Computed properties of In2B2N3As (P3m1)

In2B2N3As was modelled from Ga2B2N3As (P3m1; itself made from BN by substitution) by replacing Ga by In.

Method
Structure relaxed by r2SCAN+rVV10 in the program VASP. Also run on that structure: RPA@r2SCAN (VASP). Relaxed separately: rev-vdW-DF2 (VASP).

Computing times, on virtual CPUs of a shared Intel Xeon server
Method | k-points | One run
r2SCAN+rVV10 (VASP) | 16×16×2 | 4.8 min on 2 CPUs
rev-vdW-DF2 (VASP) | 16×16×2 | 2.9 min on 1 CPU
OFR2 (VASP) | 16×16×2 | 5 min on 1 CPU
r2SCAN+rVV10 (VASP, second run) | 16×16×2 | 31 min on 1 CPU
HSE06 (VASP) | 14×14×2 | 12 min on 16 CPUs
RPA@r2SCAN (VASP) | n/a | 89 min on 16 CPUs
One run is the wall time to compute the 8-atom cell from scratch, at fixed geometry with those k-points, plus any analysis of its bands, orbitals and charges, which differs between methods. HSE06 (VASP) takes its exact exchange from every second k-point along each axis. The RPA's time for a cell covers about twenty starts of its program, on the primitive cell and several k-meshes, which count as one run.

A machine-learned potential finds that this structure, once disturbed, distorts and gains at least 219 meV per atom. The RPA's numerical error is about 5 meV per atom in a crystal with a clear gap and 15 in one without, or at times three times that, so it doesn't resolve smaller differences. The density of states is a broadened average over interpolated bands, and can be 20% or more from the value at the Fermi level itself.

Properties
Property | r2SCAN+rVV10 | rev-vdW-DF2 | RPA@r2SCAN
Formation energy (eV/atom) | −0.095 | −0.033 | 0.033
Volume per atom (Å³) | 15.56 | 15.32 | n/a
Density of states at E_F (states/eV per atom) | 0.19 | 0.22 | n/a

It has no band gap in r2SCAN+rVV10. It has none in HSE06 either.

Structure
data_In2B2N3As
_symmetry_space_group_name_H-M 'P3m1'
_symmetry_Int_Tables_number 156
_cell_length_a 2.711
_cell_length_b 2.711
_cell_length_c 19.562
_cell_angle_alpha 90
_cell_angle_beta 90
_cell_angle_gamma 120
loop_
_atom_site_label
_atom_site_fract_x
_atom_site_fract_y
_atom_site_fract_z
B1 0.3333 0.6667 0.8309
B2 0.3333 0.6667 0.6607
N1 0.6667 0.3333 0.2886
N2 0 0 0.6609
N3 0.6667 0.3333 0.8307
In1 0.3333 0.6667 0.4638
In2 0.3333 0.6667 0.028
As1 0 0 0.2364